Relaxed structures: TiRu3Al2

Films of TiRu3Al2 were cut with (10-10) or (11-20) faces. Each has the bulk's composition, and bare surfaces. Indices refer to the conventional cell of the ordered crystal (P-3m1). On the cubic axes of the simpler crystal in which Al and Ti aren't told apart, (10-10) is of the type {211} and (11-20) is of the type {110}. The in-plane lattice was held at the bulk's, and all atoms relaxed.

TiRu3Al2 (P-3m1), relaxed in r2SCAN (VASP):
{"group": "P-3m1", "cell": {"a": 4.275, "c": 5.179}, "sites": [["Al", "2d", "1/3", "2/3", 0.827], ["Ru", "1a", 0, 0, 0], ["Ru", "2d", "1/3", "2/3", 0.3254], ["Ti", "1b", 0, 0, 0.5]]}

The (10-10) surface of TiRu3Al2 (P-3m1), 11.1 Å film, relaxed in r2SCAN (VASP):
18
Lattice="4.2755 0 0 0 5.1792 0 0 0 22.8311" pbc="T T F"
Ru 0 1.762 6.58
Al 0 4.339 6.612
Ru 2.138 0.015 7.715
Ti 2.138 2.556 7.746
Al 0 0.881 8.962
Ru 0 3.482 8.97
Ru 2.138 1.69 10.18
Al 2.138 4.294 10.169
Ru 0 0 11.416
Ti 0 2.59 11.416
Al 2.138 0.885 12.662
Ru 2.138 3.489 12.651
Ru 0 1.697 13.861
Al 0 4.298 13.869
Ti 2.138 2.624 15.085
Ru 2.138 5.165 15.116
Al 0 0.84 16.219
Ru 0 3.417 16.251

The (10-10) surface of TiRu3Al2 (P-3m1), 11.1 Å film, relaxed in PBEsol (GPAW):
18
Lattice="4.2615 0 0 0 5.1636 0 0 0 22.8311" pbc="T T F"
Ru 0 1.741 6.621
Al 0 4.307 6.585
Ru 2.131 0.023 7.723
Ti 2.131 2.561 7.746
Al 0 0.882 8.979
Ru 0 3.475 8.971
Ru 2.131 1.692 10.184
Al 2.131 4.282 10.175
Ru 0 0 11.416
Ti 0 2.582 11.416
Ru 2.131 3.472 12.647
Al 2.131 0.881 12.656
Ru 0 1.689 13.861
Al 0 4.281 13.852
Ti 2.131 2.603 15.085
Ru 2.131 5.141 15.108
Al 0 0.857 16.246
Ru 0 3.423 16.21

The (11-20) surface of TiRu3Al2 (P-3m1), 8.5 Å film, relaxed in r2SCAN (VASP):
24
Lattice="5.1792 0 0 0 7.4054 0 0 0 19.3855" pbc="T T F"
Al 0.873 1.23 6.512
Ru 3.46 1.237 6.503
Ru 1.719 6.169 6.503
Al 4.306 6.175 6.512
Ru 0 3.703 6.559
Ti 2.59 3.703 6.592
Ti 2.59 0 8.59
Al 4.301 2.443 8.621
Ru 1.699 2.484 8.628
Ru 3.48 4.921 8.628
Al 0.878 4.963 8.621
Ru 0 0 8.661
Ru 0 3.703 10.724
Ru 3.48 1.218 10.758
Al 0.878 1.26 10.765
Ti 2.59 3.703 10.796
Al 4.301 6.146 10.765
Ru 1.699 6.187 10.758
Ru 0 0 12.826
Ti 2.59 0 12.794
Ru 1.719 2.466 12.883
Al 4.306 2.472 12.874
Al 0.873 4.933 12.874
Ru 3.46 4.94 12.883

The (11-20) surface of TiRu3Al2 (P-3m1), 8.5 Å film, relaxed in PBEsol (GPAW):
24
Lattice="5.1636 0 0 0 7.3812 0 0 0 19.3855" pbc="T T F"
Al 0.877 1.224 6.483
Ru 3.449 1.237 6.527
Ru 1.715 6.144 6.527
Al 4.287 6.157 6.483
Ru 0 3.691 6.594
Ti 2.582 3.691 6.589
Ti 2.582 0 8.598
Al 4.279 2.433 8.634
Ru 1.689 2.476 8.627
Al 0.885 4.948 8.634
Ru 3.474 4.905 8.627
Ru 0 0 8.66
Ru 0 3.691 10.725
Ru 3.474 1.215 10.758
Al 0.885 1.257 10.751
Ti 2.582 3.691 10.787
Al 4.279 6.124 10.751
Ru 1.689 6.166 10.758
Ru 0 0 12.792
Ti 2.582 0 12.797
Ru 1.715 2.454 12.858
Al 4.287 2.467 12.903
Al 0.877 4.914 12.903
Ru 3.449 4.927 12.858
